HfTaTi2N4 (I4/mmm)

This crystal was derived from HfZrTi2N4 (I4/mmm; itself made from TiN by substitution) by replacing Zr by Ta.

The geometry is from PBEsol (420 eV cutoff) under symmetry constraints. Values from the machine-learned potential PET-OMAD-S follow a separate relaxation.

Computing times, on virtual CPUs of a shared AMD EPYC server
Method | k-points | One run
PBEsol | 11×11×11 | 36 s on 1 CPU
r2SCAN | 11×11×11 | 56 s on 1 CPU
HSE06 | 9×9×9 | 31 s on 8 CPUs
PET-OMAD-S | n/a | under 1 s on 1 CPU
PBEsol+DMFT (w2dynamics) | 12×12×12 | not given
One run is the wall time to compute the 8-atom cell from scratch, at fixed geometry with those k-points, plus any analysis of its bands, orbitals and charges, which differs between methods. DMFT's k-points and times are for primitive cells, which can have fewer atoms, and one run covers its bands and all the iterations of its loop.

The resistivity is only the part that phonons cause in a perfect, ordered crystal, by the Boltzmann equation with harmonic phonons and no thermal expansion. In tests, half of 74 compounds measured 1.1 to 2 times r2SCAN's value, or 1.2 to 2.1 times PBEsol's, in part from their defects. A quarter measured more, carbides often several times as much, and a few about a third less than was computed. Spin-orbit coupling is left out, and can matter with Hf or Ta: in tests with Ta, W, Re, Ir and Pt, leaving it out put the resistivity 4 to 36% low. With a mean free path under about 3 nm a real metal's resistivity begins to saturate. That is left out, and may be why PBEsol puts titanium's and vanadium's about 25% high. The mean over directions is the inverse of the mean conductivity, and is near a polycrystal's value.

Method | Formation energy (eV/atom) | Volume per atom (Å³) | Resistivity from phonons at 300 K (mean over directions), in μΩ cm | Bulk modulus (GPa)
PBEsol | −1.698 | 10.19 | 23.6 | 309
PET-OMAD-S | −1.745 | 10.18 | n/a | 281

It has no band gap in PBEsol. It has none in HSE06 either. Dynamical mean-field theory (PBEsol+DMFT in w2dynamics; U = 4.6 eV and J = 0.57 eV on Ti d; a static U of 6 eV on N p) describes the paramagnet at 600 K. Such results depend on U and J, and some true Mott insulators stay metals. The paramagnet is a Fermi liquid. It has a mass enhancement of 1.2 and no large unscreened d moment.

At 0 K, PBEsol finds no imaginary vibration in a supercell of 512 atoms, though PET-OMAD-S finds it unstable, with imaginary vibration in a supercell of 64 atoms (down to 32i cm⁻¹).

The crystal is tetragonal (I4/mmm). Its primitive cell in JSON:
{"lattice_angstrom": [[-2.1701, 2.1701, 4.3277], [2.1701, -2.1701, 4.3277], [2.1701, 2.1701, -4.3277]], "species": ["N", "N", "N", "N", "Ti", "Ti", "Ta", "Hf"], "fractional": [[0.5, 0.0, 0.5], [0.0, 0.5, 0.5], [0.7485, 0.7485, 0.0], [0.2515, 0.2515, 0.0], [0.75, 0.25, 0.5], [0.25, 0.75, 0.5], [0.5, 0.5, 0.0], [0.0, 0.0, 0.0]]}